Relaxed structures: Ga2AsSb

Films of Ga2AsSb with (110) faces were cut to different thicknesses. Each has the bulk's composition, and bare surfaces. The in-plane lattice was held at the bulk's, and all atoms relaxed.

Ga2AsSb (I-42d), relaxed in HSE06 (VASP):
{"group": "I-42d", "cell": {"a": 5.91, "c": 11.778}, "sites": [["As", "4b", 0, 0, 0.5], ["Ga", "8d", 0.2256, 0.75, 0.625], ["Sb", "4a", 0, 0, 0]]}

Ga2AsSb (I-42d), relaxed in PBEsol (GPAW):
{"group": "I-42d", "cell": {"a": 5.905, "c": 11.769}, "sites": [["As", "4b", 0, 0, 0.5], ["Ga", "8d", 0.2268, 0.75, 0.625], ["Sb", "4a", 0, 0, 0]]}

The (110) surface of Ga2AsSb (I-42d), 4.2 Å film, relaxed in HSE06 (VASP):
8
Lattice="7.2212 -0.0002 0 -2.3842 6.8163 0 0 0 15.2811" pbc="T T F"
Sb 2.243 3.536 6.18
As 7.036 0.129 6.476
Ga 0.14 2.4 7.328
Ga 2.657 5.863 7.364
Ga 3.849 2.455 7.917
Ga -1.052 5.809 7.953
As 5.844 3.537 8.805
Sb 3.435 0.128 9.101

The (110) surface of Ga2AsSb (I-42d), 4.2 Å film, relaxed in PBEsol (GPAW):
8
Lattice="7.2155 -0.0001 0 -2.3822 6.811 0 0 0 15.2811" pbc="T T F"
Sb 2.234 3.539 6.187
As 7.024 0.133 6.453
Ga 0.15 2.397 7.347
Ga 2.659 5.85 7.381
Ga 3.85 2.445 7.9
Ga -1.041 5.802 7.934
As 5.833 3.539 8.828
Sb 3.425 0.133 9.094

The (110) surface of Ga2AsSb (I-42d), 4.2 Å film, relaxed in r2SCAN (VASP):
8
Lattice="7.2136 0.0009 0 -2.3807 6.8095 0 0 0 15.2811" pbc="T T F"
Sb 2.241 3.528 6.184
As 7.024 0.137 6.483
Ga 0.14 2.401 7.337
Ga 2.659 5.853 7.362
Ga 3.849 2.448 7.919
Ga -1.05 5.806 7.944
As 5.834 3.542 8.799
Sb 3.432 0.123 9.097

The (110) surface of Ga2AsSb (I-42d), 6.3 Å film, relaxed in HSE06 (VASP):
12
Lattice="7.2212 -0.0002 0 -2.3842 6.8163 0 0 0 17.3688" pbc="T T F"
Sb 2.457 3.355 6.264
As 0.016 0.019 6.437
Ga 2.683 5.881 6.934
Ga 0.11 2.39 7.046
Ga -1.46 6.055 8.639
Sb 3.429 0.129 8.684
Ga 3.442 2.787 8.729
As 5.849 3.536 8.684
Ga 0.198 2.515 10.323
Ga 2.59 5.75 10.435
As 2.406 3.387 10.932
Sb -2.321 6.798 11.105

The (110) surface of Ga2AsSb (I-42d), 6.3 Å film, relaxed in PBEsol (GPAW):
12
Lattice="7.2155 -0.0001 0 -2.3822 6.811 0 0 0 17.3688" pbc="T T F"
Sb 2.461 3.34 6.287
As 0.025 0.011 6.399
Ga 2.688 5.865 6.972
Ga 0.126 2.372 7.083
Ga -1.499 6.072 8.621
Sb 3.413 0.138 8.684
Ga 3.406 2.816 8.748
As 5.838 3.538 8.684
Ga 0.219 2.504 10.286
Ga 2.601 5.743 10.397
As 2.415 3.379 10.97
Sb -2.306 6.791 11.082

The (110) surface of Ga2AsSb (I-42d), 6.3 Å film, relaxed in r2SCAN (VASP):
12
Lattice="7.2136 0.0009 0 -2.3807 6.8095 0 0 0 17.3688" pbc="T T F"
Sb 2.456 3.354 6.252
As 0.02 0.024 6.446
Ga 2.686 5.877 6.93
Ga 0.112 2.395 7.046
Ga -1.458 6.053 8.648
Sb 3.431 0.125 8.684
Ga 3.435 2.784 8.721
As 5.84 3.536 8.684
Ga 0.193 2.509 10.323
Ga 2.589 5.74 10.439
As 2.401 3.379 10.923
Sb -2.319 6.789 11.116

The (110) surface of Ga2AsSb (I-42d), 8.4 Å film, relaxed in HSE06 (VASP):
16
Lattice="7.2212 -0.0002 0 -2.3842 6.8163 0 0 0 19.4566" pbc="T T F"
Sb 2.464 3.346 6.285
As 0.007 0.024 6.354
Ga 2.735 5.854 7.028
Ga 0.162 2.338 7.148
Ga -1.357 5.976 8.442
Ga 3.526 2.738 8.666
As 5.906 3.502 8.721
Sb 3.488 0.079 8.773
Sb 7.099 0.079 10.684
As 2.295 3.502 10.736
Ga -0.085 2.739 10.791
Ga 2.253 5.976 11.014
Ga 3.772 2.338 12.309
Ga -0.875 5.854 12.428
As 3.617 0.023 13.102
Sb -1.146 3.347 13.172

The (110) surface of Ga2AsSb (I-42d), 8.4 Å film, relaxed in PBEsol (GPAW):
16
Lattice="7.2155 -0.0001 0 -2.3822 6.811 0 0 0 19.4566" pbc="T T F"
As 0.009 0.02 6.331
Sb 2.467 3.341 6.303
Ga 2.739 5.84 7.061
Ga 0.176 2.327 7.164
Ga -1.362 5.983 8.432
Ga 3.514 2.739 8.677
As 5.894 3.504 8.717
Sb 3.48 0.083 8.789
Sb 7.088 0.083 10.668
As 2.286 3.504 10.74
Ga -0.094 2.739 10.779
Ga 2.246 5.983 11.024
Ga 3.783 2.327 12.293
Ga -0.869 5.84 12.396
As 3.616 0.02 13.126
Sb -1.14 3.341 13.154

The (110) surface of Ga2AsSb (I-42d), 8.4 Å film, relaxed in r2SCAN (VASP):
16
Lattice="7.2136 0.0009 0 -2.3807 6.8095 0 0 0 19.4566" pbc="T T F"
Sb 2.467 3.342 6.291
As 0.007 0.028 6.358
Ga 2.738 5.848 7.027
Ga 0.161 2.34 7.148
Ga -1.359 5.97 8.443
Ga 3.52 2.732 8.676
As 5.896 3.499 8.717
Sb 3.485 0.075 8.769
Sb 7.091 0.076 10.688
As 2.289 3.499 10.74
Ga -0.087 2.732 10.781
Ga 2.248 5.971 11.013
Ga 3.768 2.341 12.308
Ga -0.869 5.848 12.43
As 3.614 0.029 13.099
Sb -1.14 3.341 13.166
